Relaxed structures: Ga5As3Sb2

Biaxial strain was applied to Ga5As3Sb2 in the (001) plane. Positive strain is tensile. Indices refer to the conventional cell of the ordered crystal (Cm). On the cubic axes of the simpler crystal in which As and Sb aren't told apart, (001) is of the type {311}. The atoms and the rest of the lattice relaxed, so that the only stress is the imposed one.

Ga5As3Sb2 (Cm), -0.75% biaxial strain in the (001) plane, relaxed in PBE (GPAW):
{"group": "Cm", "cell": {"a": 13.822, "b": 4.176, "c": 10.31, "beta": 119.04}, "sites": [["As", "2a", 0.0012, 0, 0.2497], ["As", "2a", 0.2059, 0, 0.0615], ["As", "2a", 0.2951, 0.5, 0.4388], ["Ga", "2a", 0.0103, 0, 0.0131], ["Ga", "2a", 0.0994, 0.5, 0.389], ["Ga", "2a", 0.1984, 0, 0.8149], ["Ga", "2a", 0.3039, 0.5, 0.2009], ["Ga", "2a", 0.3871, 0, 0.5833], ["Sb", "2a", 0.097, 0.5, 0.6471], ["Sb", "2a", 0.4018, 0, 0.8516]]}

Ga5As3Sb2 (Cm), -1.5% biaxial strain in the (001) plane, relaxed in PBE (GPAW):
{"group": "Cm", "cell": {"a": 13.717, "b": 4.144, "c": 10.319, "beta": 118.56}, "sites": [["As", "2a", 0.0012, 0, 0.2496], ["As", "2a", 0.2059, 0, 0.0613], ["As", "2a", 0.2952, 0.5, 0.4386], ["Ga", "2a", 0.0101, 0, 0.0133], ["Ga", "2a", 0.0992, 0.5, 0.3892], ["Ga", "2a", 0.1983, 0, 0.8153], ["Ga", "2a", 0.3038, 0.5, 0.201], ["Ga", "2a", 0.387, 0, 0.5834], ["Sb", "2a", 0.0973, 0.5, 0.647], ["Sb", "2a", 0.402, 0, 0.8512]]}

Ga5As3Sb2 (Cm), -2.25% biaxial strain in the (001) plane, relaxed in PBE (GPAW):
{"group": "Cm", "cell": {"a": 13.613, "b": 4.113, "c": 10.33, "beta": 118.09}, "sites": [["As", "2a", 0.0012, 0, 0.2495], ["As", "2a", 0.206, 0, 0.061], ["As", "2a", 0.2954, 0.5, 0.4385], ["Ga", "2a", 0.0098, 0, 0.0136], ["Ga", "2a", 0.0991, 0.5, 0.3894], ["Ga", "2a", 0.1982, 0, 0.8156], ["Ga", "2a", 0.3036, 0.5, 0.2011], ["Ga", "2a", 0.3869, 0, 0.5835], ["Sb", "2a", 0.0977, 0.5, 0.6469], ["Sb", "2a", 0.4022, 0, 0.8508]]}

Ga5As3Sb2 (Cm), -2.25% biaxial strain in the (001) plane, other dimensions held, relaxed in PBE (GPAW):
{"group": "Cm", "cell": {"a": 13.613, "b": 4.113, "c": 10.247, "beta": 118.95}, "sites": [["As", "2a", 0.0013, 0, 0.2495], ["As", "2a", 0.2062, 0, 0.0616], ["As", "2a", 0.2952, 0.5, 0.4384], ["Ga", "2a", 0.0101, 0, 0.0134], ["Ga", "2a", 0.0992, 0.5, 0.3893], ["Ga", "2a", 0.1982, 0, 0.8157], ["Ga", "2a", 0.304, 0.5, 0.2012], ["Ga", "2a", 0.3867, 0, 0.5834], ["Sb", "2a", 0.0973, 0.5, 0.6467], ["Sb", "2a", 0.4018, 0, 0.8508]]}
